Crystal record: Ir2Cd3 (P-3m1)

Ir2Cd3 was built from Ir2In3 (P-3m1) by replacing In by Cd.

How was it computed?
Our DFT code relaxed the cell in r2SCAN, with our DFT code's soft PAW datasets, plane waves to 500 eV, Gaussian smearing of 0.1 eV. A copy was also relaxed with the hybrid HSE06 (our DFT code) and PBEsol (our DFT code).

Computing times, on virtual CPUs of a shared AMD EPYC server
Method | k-points | One run
r2SCAN (our DFT code) | 9×9×6 | 41 s on 1 CPU
r2SCAN (VASP) | 9×9×6 | not given
PBEsol (our DFT code) | 9×9×6 | 19 s on 1 CPU
LAK (VASP) | 9×9×6 | not given
HSE06 (our DFT code) | 7×7×5 | 42 s on 4 CPUs
RPA@r2SCAN (VASP) | n/a | not given
One run is the wall time to compute the 5-atom cell from scratch, at fixed geometry with those k-points, plus any analysis of its bands, orbitals and charges, which differs between methods. The RPA's time for a cell covers about twenty starts of its program, on the primitive cell and several k-meshes, which count as one run.

HSE06 tends to make a metal's bands too wide and its moments too large, so a GGA is often nearer to measurement. The density of states is a broadened average over interpolated bands, and can be 20% or more from the value at the Fermi level itself.

Where are the atoms?
The crystal is trigonal (P-3m1). Its primitive cell in fractional coordinates:
a, b, c = 4.519, 4.519, 5.444 Å; α, β, γ = 90°, 90°, 120°
Cd 0 0 0
Cd 0.3333 0.6667 0.6247
Cd 0.6667 0.3333 0.3753
Ir 0.3333 0.6667 0.1206
Ir 0.6667 0.3333 0.8794

What is known of its stability?
At 0 K, r2SCAN finds no imaginary vibration at the zone centre, though the machine-learned potential PET-OMat-S finds almost no stiffness against one strain. In r2SCAN it is unstable against its elements. The RPA's numerical error is about 5 meV per atom in a crystal with a clear gap and 15 in one without, or at times three times that, so it doesn't resolve smaller differences. In RPA@r2SCAN (VASP), at the r2SCAN geometry, this crystal's formation energy from the elements is 0.199 eV/atom.

What does the calculation predict?
Formation energy (eV/atom): r2SCAN gives 0.202, HSE06 gives 0.215, PBEsol gives 0.270
Volume per atom (Å³): r2SCAN gives 19.26, HSE06 gives 19.29, PBEsol gives 18.87
Bulk modulus (GPa): HSE06 gives 125, PBEsol gives 133
Density of states at E_F (states/eV per atom): r2SCAN gives 0.63, HSE06 gives 0.38, PBEsol gives 0.65
Shear modulus (GPa): HSE06 gives 38, PBEsol gives 33
Debye temperature from elasticity (K): HSE06 gives 218, PBEsol gives 204

It has no band gap in r2SCAN, and the states at the Fermi level are mainly Ir d. It has none in HSE06 either.